Relaxed structures: CoNiO2

In CoNiO2, one O atom in 14 was replaced by H or Cl. All runs used one cell of 28 atoms, in which the atoms and the lattice relaxed.

H substituting for O in CoNiO2 (R-3m), 1 in 14, spin-polarized, relaxed in PBE (VASP):
{"group": "R3", "cell": {"a": 7.687, "c": 14.932}, "sites": [["Co", "3a", 0, 0, 0.7874], ["Co", "9b", 0.0458, 0.2122, 0.4559], ["Co", "9b", 0.1343, 0.717, 0.7858], ["H", "3a", 0, 0, 0.5341], ["Ni", "3a", 0, 0, 0.2801], ["Ni", "9b", 0.049, 0.2393, 0.9541], ["Ni", "9b", 0.1547, 0.7128, 0.2842], ["O", "3a", 0, 0, 0.0388], ["O", "9b", 0.0457, 0.2359, 0.7018], ["O", "9b", 0.0507, 0.245, 0.201], ["O", "9b", 0.1445, 0.7193, 0.5389], ["O", "9b", 0.1447, 0.7119, 0.0314]]}

Cl substituting for O in CoNiO2 (R-3m), 1 in 14, spin-polarized, relaxed in PBE (VASP):
{"group": "R3", "cell": {"a": 7.851, "c": 15.187}, "sites": [["Cl", "3a", 0, 0, 0.385], ["Co", "3a", 0, 0, 0.643], ["Co", "9b", 0.0488, 0.2806, 0.306], ["Co", "9b", 0.1522, 0.722, 0.6442], ["Ni", "3a", 0, 0, 0.1514], ["Ni", "9b", 0.0462, 0.2356, 0.8096], ["Ni", "9b", 0.1283, 0.7188, 0.1461], ["O", "3a", 0, 0, 0.8898], ["O", "9b", 0.0468, 0.2313, 0.0639], ["O", "9b", 0.055, 0.2355, 0.5522], ["O", "9b", 0.1442, 0.7108, 0.394], ["O", "9b", 0.1447, 0.7234, 0.8943]]}
